Relaxed structures: Ga2Al4N3As3

One point defect at a time was put into Ga2Al4N3As3: N vacancy (next to 4 Al); As-on-N antisite (next to 4 Al); Ga vacancy (4-fold site). The perfect cell has 36 atoms. Its lattice was held, and the atoms relaxed.

A neutral N vacancy (next to 4 Al) in Ga2Al4N3As3 (P3m1), 36-atom cell, relaxed in r2SCAN (VASP):
{"group": "P31m", "cell": {"a": 6.168, "c": 17.712}, "sites": [["Al", "1a", 0, 0, 0.1055], ["Al", "2b", "1/3", "2/3", 0.141], ["Al", "3c", 0, 0.6213, 0.0076], ["Al", "3c", 0, 0.6708, 0.6719], ["Al", "3c", 0, 0.6716, 0.3335], ["As", "1a", 0, 0, 0.7354], ["As", "2b", "1/3", "2/3", 0.7307], ["As", "3c", 0, 0.6658, 0.5334], ["As", "3c", 0, 0.6891, 0.1944], ["Ga", "1a", 0, 0, 0.4725], ["Ga", "1a", 0, 0, 0.8755], ["Ga", "2b", "1/3", "2/3", 0.4709], ["Ga", "2b", "1/3", "2/3", 0.869], ["N", "1a", 0, 0, 0.3616], ["N", "2b", "1/3", "2/3", 0.0342], ["N", "2b", "1/3", "2/3", 0.3594], ["N", "3c", 0, 0.6628, 0.9024]]}

A neutral N vacancy (next to 4 Al) in Ga2Al4N3As3 (P3m1), 36-atom cell, relaxed in PBEsol (VASP):
{"group": "P31m", "cell": {"a": 6.139, "c": 17.848}, "sites": [["Al", "1a", 0, 0, 0.0975], ["Al", "2b", "1/3", "2/3", 0.1403], ["Al", "3c", 0, 0.6247, 0.0083], ["Al", "3c", 0, 0.6711, 0.3336], ["Al", "3c", 0, 0.6718, 0.6711], ["As", "1a", 0, 0, 0.7377], ["As", "2b", "1/3", "2/3", 0.7325], ["As", "3c", 0, 0.6656, 0.5335], ["As", "3c", 0, 0.6977, 0.1949], ["Ga", "1a", 0, 0, 0.471], ["Ga", "1a", 0, 0, 0.8782], ["Ga", "2b", "1/3", "2/3", 0.4691], ["Ga", "2b", "1/3", "2/3", 0.8712], ["N", "1a", 0, 0, 0.3619], ["N", "2b", "1/3", "2/3", 0.0342], ["N", "2b", "1/3", "2/3", 0.3592], ["N", "3c", 0, 0.6623, 0.9025]]}

A neutral As-on-N antisite (next to 4 Al) in Ga2Al4N3As3 (P3m1), 36-atom cell, relaxed in r2SCAN (VASP):
{"group": "P31m", "cell": {"a": 6.168, "c": 17.712}, "sites": [["Al", "1a", 0, 0, 0.1642], ["Al", "2b", "1/3", "2/3", 0.1369], ["Al", "3c", 0, 0.6098, 0.9965], ["Al", "3c", 0, 0.6601, 0.3397], ["Al", "3c", 0, 0.6799, 0.6695], ["As", "1a", 0, 0, 0.0295], ["As", "1a", 0, 0, 0.7375], ["As", "2b", "1/3", "2/3", 0.7221], ["As", "3c", 0, 0.6476, 0.204], ["As", "3c", 0, 0.6718, 0.5338], ["Ga", "1a", 0, 0, 0.4703], ["Ga", "1a", 0, 0, 0.8755], ["Ga", "2b", "1/3", "2/3", 0.4759], ["Ga", "2b", "1/3", "2/3", 0.8575], ["N", "1a", 0, 0, 0.3606], ["N", "2b", "1/3", "2/3", 0.0299], ["N", "2b", "1/3", "2/3", 0.3657], ["N", "3c", 0, 0.6393, 0.8918]]}

A neutral As-on-N antisite (next to 4 Al) in Ga2Al4N3As3 (P3m1), 36-atom cell, relaxed in PBEsol (VASP):
{"group": "P31m", "cell": {"a": 6.139, "c": 17.848}, "sites": [["Al", "1a", 0, 0, 0.1655], ["Al", "2b", "1/3", "2/3", 0.1353], ["Al", "3c", 0, 0.6091, 0.996], ["Al", "3c", 0, 0.6599, 0.3407], ["Al", "3c", 0, 0.6843, 0.6688], ["As", "1a", 0, 0, 0.0313], ["As", "1a", 0, 0, 0.7405], ["As", "2b", "1/3", "2/3", 0.7222], ["As", "3c", 0, 0.6433, 0.2051], ["As", "3c", 0, 0.6731, 0.5337], ["Ga", "1a", 0, 0, 0.4683], ["Ga", "1a", 0, 0, 0.8774], ["Ga", "2b", "1/3", "2/3", 0.4751], ["Ga", "2b", "1/3", "2/3", 0.8573], ["N", "1a", 0, 0, 0.3597], ["N", "2b", "1/3", "2/3", 0.0291], ["N", "2b", "1/3", "2/3", 0.366], ["N", "3c", 0, 0.641, 0.8915]]}

A neutral Ga vacancy (4-fold site) in Ga2Al4N3As3 (P3m1), 36-atom cell, relaxed in r2SCAN (VASP):
{"group": "P31m", "cell": {"a": 6.168, "c": 17.712}, "sites": [["Al", "1a", 0, 0, 0.1365], ["Al", "2b", "1/3", "2/3", 0.1358], ["Al", "3c", 0, 0.6657, 0.0035], ["Al", "3c", 0, 0.6705, 0.6659], ["Al", "3c", 0, 0.6856, 0.3427], ["As", "1a", 0, 0, 0.7326], ["As", "2b", "1/3", "2/3", 0.7283], ["As", "3c", 0, 0.665, 0.2002], ["As", "3c", 0, 0.7302, 0.5295], ["Ga", "1a", 0, 0, 0.8695], ["Ga", "2b", "1/3", "2/3", 0.4765], ["Ga", "2b", "1/3", "2/3", 0.8678], ["N", "1a", 0, 0, 0.0297], ["N", "1a", 0, 0, 0.3552], ["N", "2b", "1/3", "2/3", 0.0294], ["N", "2b", "1/3", "2/3", 0.3657], ["N", "3c", 0, 0.6658, 0.8978]]}

A neutral Ga vacancy (4-fold site) in Ga2Al4N3As3 (P3m1), 36-atom cell, relaxed in PBEsol (VASP):
{"group": "P31m", "cell": {"a": 6.139, "c": 17.848}, "sites": [["Al", "1a", 0, 0, 0.1358], ["Al", "2b", "1/3", "2/3", 0.1348], ["Al", "3c", 0, 0.6661, 0.0032], ["Al", "3c", 0, 0.6698, 0.6638], ["Al", "3c", 0, 0.6835, 0.3447], ["As", "1a", 0, 0, 0.7326], ["As", "2b", "1/3", "2/3", 0.7289], ["As", "3c", 0, 0.6649, 0.2018], ["As", "3c", 0, 0.7346, 0.5281], ["Ga", "1a", 0, 0, 0.8695], ["Ga", "2b", "1/3", "2/3", 0.4768], ["Ga", "2b", "1/3", "2/3", 0.8683], ["N", "1a", 0, 0, 0.0293], ["N", "1a", 0, 0, 0.3564], ["N", "2b", "1/3", "2/3", 0.0288], ["N", "2b", "1/3", "2/3", 0.3663], ["N", "3c", 0, 0.666, 0.8976]]}
